Relaxed structures: RhNi2Zn3

In RhNi2Zn3, every Zn atom was replaced by Mg or Ag. Each began in the structure of RhNi2Zn3, and the atoms and the lattice relaxed within its symmetry.

RhNi2Zn3 (P4/mmm), relaxed in LDA (VASP):
{"group": "P4/mmm", "cell": {"a": 2.892, "c": 8.403}, "sites": [["Ni", "2g", 0, 0, 0.3412], ["Rh", "1a", 0, 0, 0], ["Zn", "1d", 0.5, 0.5, 0.5], ["Zn", "2h", 0.5, 0.5, 0.1788]]}

RhNi2Zn3 (P4/mmm), relaxed in TM (VASP):
{"group": "P4/mmm", "cell": {"a": 2.921, "c": 8.492}, "sites": [["Ni", "2g", 0, 0, 0.3401], ["Rh", "1a", 0, 0, 0], ["Zn", "1d", 0.5, 0.5, 0.5], ["Zn", "2h", 0.5, 0.5, 0.177]]}

RhNi2Zn3 (P4/mmm), relaxed in HISS (our DFT code):
{"group": "P4/mmm", "cell": {"a": 2.924, "c": 8.56}, "sites": [["Ni", "2g", 0, 0, 0.34], ["Rh", "1a", 0, 0, 0], ["Zn", "1d", 0.5, 0.5, 0.5], ["Zn", "2h", 0.5, 0.5, 0.1744]]}

RhNi2Mg3 (P4/mmm), relaxed in PBEsol (our DFT code):
{"group": "P4/mmm", "cell": {"a": 3.067, "c": 8.917}, "sites": [["Mg", "1d", 0.5, 0.5, 0.5], ["Mg", "2h", 0.5, 0.5, 0.1686], ["Ni", "2g", 0, 0, 0.3379], ["Rh", "1a", 0, 0, 0]]}

RhNi2Mg3 (P4/mmm), relaxed in LDA (VASP):
{"group": "P4/mmm", "cell": {"a": 3.034, "c": 8.804}, "sites": [["Mg", "1d", 0.5, 0.5, 0.5], ["Mg", "2h", 0.5, 0.5, 0.1694], ["Ni", "2g", 0, 0, 0.3384], ["Rh", "1a", 0, 0, 0]]}

RhNi2Mg3 (P4/mmm), relaxed in r2SCAN+rVV10 (our DFT code):
{"group": "P4/mmm", "cell": {"a": 3.056, "c": 8.946}, "sites": [["Mg", "1d", 0.5, 0.5, 0.5], ["Mg", "2h", 0.5, 0.5, 0.1682], ["Ni", "2g", 0, 0, 0.3376], ["Rh", "1a", 0, 0, 0]]}

RhNi2Mg3 (P4/mmm), relaxed in TM (VASP):
{"group": "P4/mmm", "cell": {"a": 3.059, "c": 8.926}, "sites": [["Mg", "1d", 0.5, 0.5, 0.5], ["Mg", "2h", 0.5, 0.5, 0.1694], ["Ni", "2g", 0, 0, 0.3386], ["Rh", "1a", 0, 0, 0]]}

RhNi2Mg3 (P4/mmm), relaxed in HSE06 (our DFT code):
{"group": "P4/mmm", "cell": {"a": 3.058, "c": 9.033}, "sites": [["Mg", "1d", 0.5, 0.5, 0.5], ["Mg", "2h", 0.5, 0.5, 0.1666], ["Ni", "2g", 0, 0, 0.3371], ["Rh", "1a", 0, 0, 0]]}

RhNi2Ag3 (P4/mmm), spin-polarized, relaxed in PBEsol (our DFT code):
{"group": "P4/mmm", "cell": {"a": 2.693, "c": 11.583}, "sites": [["Ag", "1d", 0.5, 0.5, 0.5], ["Ag", "2h", 0.5, 0.5, 0.1793], ["Ni", "2g", 0, 0, 0.3398], ["Rh", "1a", 0, 0, 0]]}

RhNi2Ag3 (P4/mmm), spin-polarized, relaxed in LDA (VASP):
{"group": "P4/mmm", "cell": {"a": 2.666, "c": 11.44}, "sites": [["Ag", "1d", 0.5, 0.5, 0.5], ["Ag", "2h", 0.5, 0.5, 0.1801], ["Ni", "2g", 0, 0, 0.3402], ["Rh", "1a", 0, 0, 0]]}

RhNi2Ag3 (P4/mmm), spin-polarized, relaxed in r2SCAN+rVV10 (our DFT code):
{"group": "P4/mmm", "cell": {"a": 2.698, "c": 11.674}, "sites": [["Ag", "1d", 0.5, 0.5, 0.5], ["Ag", "2h", 0.5, 0.5, 0.18], ["Ni", "2g", 0, 0, 0.3403], ["Rh", "1a", 0, 0, 0]]}

RhNi2Ag3 (P4/mmm), spin-polarized, relaxed in TM (VASP):
{"group": "P4/mmm", "cell": {"a": 2.702, "c": 11.602}, "sites": [["Ag", "1d", 0.5, 0.5, 0.5], ["Ag", "2h", 0.5, 0.5, 0.1799], ["Ni", "2g", 0, 0, 0.3403], ["Rh", "1a", 0, 0, 0]]}

RhNi2Ag3 (P4/mmm), spin-polarized, relaxed in HISS (our DFT code) (doubtful):
{"group": "P4/mmm", "cell": {"a": 2.821, "c": 11.701}, "sites": [["Ag", "1d", 0.5, 0.5, 0.5], ["Ag", "2h", 0.5, 0.5, 0.176], ["Ni", "2g", 0, 0, 0.338], ["Rh", "1a", 0, 0, 0]]}

RhNi2Ag3 (P4/mmm), spin-polarized, relaxed in HSE06 (our DFT code) (doubtful):
{"group": "P4/mmm", "cell": {"a": 2.816, "c": 11.656}, "sites": [["Ag", "1d", 0.5, 0.5, 0.5], ["Ag", "2h", 0.5, 0.5, 0.1759], ["Ni", "2g", 0, 0, 0.3375], ["Rh", "1a", 0, 0, 0]]}

RhNi2Ag3 (P4/mmm), held on the lattice of RhNi2Zn3, spin-polarized, relaxed in r2SCAN (our DFT code):
{"group": "P4/mmm", "cell": {"a": 2.923, "c": 8.533}, "sites": [["Ag", "1d", 0.5, 0.5, 0.5], ["Ag", "2h", 0.5, 0.5, 0.1831], ["Ni", "2g", 0, 0, 0.3411], ["Rh", "1a", 0, 0, 0]]}

RhNi2Ag3 (P4/mmm), held on the lattice of RhNi2Zn3, spin-polarized, relaxed in PBEsol (our DFT code):
{"group": "P4/mmm", "cell": {"a": 2.917, "c": 8.488}, "sites": [["Ag", "1d", 0.5, 0.5, 0.5], ["Ag", "2h", 0.5, 0.5, 0.1827], ["Ni", "2g", 0, 0, 0.3409], ["Rh", "1a", 0, 0, 0]]}

RhNi2Ag3 (P4/mmm), held on the lattice of RhNi2Zn3, spin-polarized, relaxed in LDA (VASP):
{"group": "P4/mmm", "cell": {"a": 2.892, "c": 8.404}, "sites": [["Ag", "1d", 0.5, 0.5, 0.5], ["Ag", "2h", 0.5, 0.5, 0.1832], ["Ni", "2g", 0, 0, 0.3413], ["Rh", "1a", 0, 0, 0]]}

RhNi2Ag3 (P4/mmm), held on the lattice of RhNi2Zn3, spin-polarized, relaxed in r2SCAN+rVV10 (our DFT code):
{"group": "P4/mmm", "cell": {"a": 2.912, "c": 8.503}, "sites": [["Ag", "1d", 0.5, 0.5, 0.5], ["Ag", "2h", 0.5, 0.5, 0.1832], ["Ni", "2g", 0, 0, 0.3411], ["Rh", "1a", 0, 0, 0]]}

RhNi2Ag3 (P4/mmm), held on the lattice of RhNi2Zn3, spin-polarized, relaxed in TM (VASP):
{"group": "P4/mmm", "cell": {"a": 2.915, "c": 8.517}, "sites": [["Ag", "1d", 0.5, 0.5, 0.5], ["Ag", "2h", 0.5, 0.5, 0.1832], ["Ni", "2g", 0, 0, 0.3411], ["Rh", "1a", 0, 0, 0]]}

RhNi2Ag3 (P4/mmm), held on the lattice of RhNi2Zn3, spin-polarized, relaxed in HSE06 (our DFT code) (doubtful):
{"group": "P4/mmm", "cell": {"a": 2.937, "c": 8.603}, "sites": [["Ag", "1d", 0.5, 0.5, 0.5], ["Ag", "2h", 0.5, 0.5, 0.1814], ["Ni", "2g", 0, 0, 0.3386], ["Rh", "1a", 0, 0, 0]]}
